Crystal record: CsMoSeO6 (P312)

This crystal was built from CsMoTeO6 (P312) by replacing Te by Se.

Method
The geometry is from r2SCAN (VASP, 520 eV cutoff) under symmetry constraints. Values from the machine-learned potential MACE-MPA-0 follow a separate relaxation.

Computing times, on virtual CPUs of a shared Intel Xeon server
Method | k-points | One run
r2SCAN (VASP) | 7×7×5 | not given
SCAN (VASP) | 7×7×5 | not given
HSE06 (VASP) | 8×8×6 | not given
MACE-MPA-0 | n/a | under 1 s on 1 CPU
PBEsol+DMFT (w2dynamics) | 8×8×6 | 13 min on 8 CPUs
One run is the wall time to compute the 9-atom cell from scratch, at fixed geometry with those k-points, plus any analysis of its bands, orbitals and charges, which differs between methods. HSE06 (VASP) takes its exact exchange from every second k-point along each axis. DMFT's k-points and times are for primitive cells, which can have fewer atoms, and one run covers its bands and all the iterations of its loop.

The density of states is a broadened average over interpolated bands, and can be 20% or more from the value at the Fermi level itself.

Structure
The crystal is trigonal (P312). Its primitive cell in extended XYZ format, in Å:
9
Lattice="5.1481 0 0 -2.5741 4.4584 0 0 0 6.6755" pbc="T T T"
O 2.101 0.046 4.428
O 4.058 1.797 4.428
O 1.563 2.616 4.428
O 3.585 2.616 2.248
O 3.047 0.046 2.248
O 1.091 1.797 2.248
Mo 0 2.972 3.338
Se 2.574 1.486 3.338
Cs 0 0 0

Properties
Method | Formation energy (eV/atom) | Volume per atom (Å³) | Bulk modulus (GPa) | Density of states at E_F (states/eV per atom)
r2SCAN | −1.512 | 17.02 | n/a | 0.18
MACE-MPA-0 | n/a | 17.96 | 38 | n/a

It has no band gap in r2SCAN, and the states at the Fermi level are mainly Mo d and O p. It has none in HSE06 either. Dynamical mean-field theory (PBEsol+DMFT in w2dynamics; U = 3.7 eV and J = 0.53 eV on Mo d; a static U of 8 eV on O p and 3 eV on Se p) describes the paramagnet at 600 K. Such results depend on U and J, and some true Mott insulators stay metals. The paramagnet is a Fermi liquid. It has a mass enhancement of 1.2 and no large unscreened d moment.

Stability
At 0 K, MACE-MPA-0 finds it unstable, with imaginary vibration at the zone centre (down to 51i cm⁻¹).